Relaxed structures: PbSi5Ge6

In PbSi5Ge6, every Si atom was replaced by V or Mo. Each began in the structure of PbSi5Ge6, and the atoms and the lattice relaxed within its symmetry.

PbSi5Ge6 (P3m1), relaxed in PBE (VASP):
{"group": "P3m1", "cell": {"a": 4.015, "c": 20.173}, "sites": [["Ge", "1a", 0, 0, 0.0024], ["Ge", "1a", 0, 0, 0.3233], ["Ge", "1a", 0, 0, 0.6828], ["Ge", "1c", "2/3", "1/3", 0.163], ["Ge", "1c", "2/3", "1/3", 0.4819], ["Ge", "1c", "2/3", "1/3", 0.8422], ["Pb", "1a", 0, 0, 0.5455], ["Si", "1a", 0, 0, 0.2023], ["Si", "1a", 0, 0, 0.8813], ["Si", "1c", "2/3", "1/3", 0.0417], ["Si", "1c", "2/3", "1/3", 0.3625], ["Si", "1c", "2/3", "1/3", 0.721]]}

PbV5Ge6 (P3m1), held on the lattice of PbSi5Ge6, spin-polarized, relaxed in PBE (VASP) (doubtful):
{"group": "P3m1", "cell": {"a": 4.015, "c": 20.173}, "sites": [["Ge", "1a", 0, 0, 0.0701], ["Ge", "1a", 0, 0, 0.3231], ["Ge", "1a", 0, 0, 0.7451], ["Ge", "1c", "2/3", "1/3", 0.1414], ["Ge", "1c", "2/3", "1/3", 0.3919], ["Ge", "1c", "2/3", "1/3", 0.8929], ["Pb", "1a", 0, 0, 0.4881], ["V", "1a", 0, 0, 0.2011], ["V", "1a", 0, 0, 0.946], ["V", "1c", "2/3", "1/3", 0.0115], ["V", "1c", "2/3", "1/3", 0.2632], ["V", "1c", "2/3", "1/3", 0.7756]]}
